Relaxed structures: MoPt3

In MoPt3, a fraction x of the Mo atoms was replaced by Cr. Every composition used one cell of 8 atoms with 2 of these sites, and the atoms and the lattice relaxed.

MoPt3 (P63/mmc), relaxed in TM (VASP):
{"group": "P6_3/mmc", "cell": {"a": 5.509, "c": 4.587}, "sites": [["Mo", "2c", "1/3", "2/3", 0.25], ["Pt", "6h", 0.1708, 0.3415, 0.75]]}

MoPt3 (P63/mmc), relaxed in r2SCAN+rVV10 (our DFT code):
{"group": "P6_3/mmc", "cell": {"a": 5.508, "c": 4.597}, "sites": [["Mo", "2c", "1/3", "2/3", 0.25], ["Pt", "6h", 0.171, 0.342, 0.75]]}

MoPt3 (P63/mmc), relaxed in vdW-DF-C09 (SIESTA):
{"group": "P6_3/mmc", "cell": {"a": 5.507, "c": 4.579}, "sites": [["Mo", "2c", "1/3", "2/3", 0.25], ["Pt", "6h", 0.1709, 0.3418, 0.75]]}

CrMoPt6 (P-6m2), spin-polarized, relaxed in PBEsol (our DFT code) (doubtful: two programs disagree under PBEsol):
{"group": "P-6m2", "cell": {"a": 5.487, "c": 4.525}, "sites": [["Cr", "1a", 0, 0, 0], ["Mo", "1d", "1/3", "2/3", 0.5], ["Pt", "3j", 0.0059, 0.503, 0], ["Pt", "3k", 0.3306, 0.1653, 0.5]]}

CrMoPt6 (P-6m2), spin-polarized, relaxed in TM (VASP):
{"group": "P-6m2", "cell": {"a": 5.493, "c": 4.54}, "sites": [["Cr", "1a", 0, 0, 0], ["Mo", "1d", "1/3", "2/3", 0.5], ["Pt", "3j", 0.0053, 0.5026, 0], ["Pt", "3k", 0.3322, 0.1661, 0.5]]}

CrMoPt6 (P-6m2), spin-polarized, relaxed in r2SCAN+rVV10 (our DFT code):
{"group": "P-6m2", "cell": {"a": 5.497, "c": 4.562}, "sites": [["Cr", "1a", 0, 0, 0], ["Mo", "1d", "1/3", "2/3", 0.5], ["Pt", "3j", 0.0056, 0.5028, 0], ["Pt", "3k", 0.3336, 0.1668, 0.5]]}

CrMoPt6 (P-6m2), spin-polarized, relaxed in HSE06 (our DFT code) (doubtful):
{"group": "P-6m2", "cell": {"a": 5.511, "c": 4.567}, "sites": [["Cr", "1a", 0, 0, 0], ["Mo", "1d", "1/3", "2/3", 0.5], ["Pt", "3j", 0.0062, 0.5031, 0], ["Pt", "3k", 0.3364, 0.1682, 0.5]]}

CrMoPt6 (P-6m2), spin-polarized, relaxed in vdW-DF-C09 (SIESTA):
{"group": "P-6m2", "cell": {"a": 5.492, "c": 4.52}, "sites": [["Cr", "1a", 0, 0, 0], ["Mo", "1d", "1/3", "2/3", 0.5], ["Pt", "3j", 0.0057, 0.5029, 0], ["Pt", "3k", 0.3303, 0.1651, 0.5]]}

CrPt3 (P63/mmc), spin-polarized, relaxed in r2SCAN (our DFT code):
{"group": "P6_3/mmc", "cell": {"a": 5.472, "c": 4.606}, "sites": [["Cr", "2c", "1/3", "2/3", 0.25], ["Pt", "6h", 0.167, 0.3339, 0.75]]}

CrPt3 (P63/mmc), spin-polarized, relaxed in TM (VASP):
{"group": "P6_3/mmc", "cell": {"a": 5.448, "c": 4.502}, "sites": [["Cr", "2c", "1/3", "2/3", 0.25], ["Pt", "6h", 0.1677, 0.3354, 0.75]]}

CrPt3 (P63/mmc), spin-polarized, relaxed in r2SCAN+rVV10 (our DFT code):
{"group": "P6_3/mmc", "cell": {"a": 5.455, "c": 4.578}, "sites": [["Cr", "2c", "1/3", "2/3", 0.25], ["Pt", "6h", 0.167, 0.3341, 0.75]]}
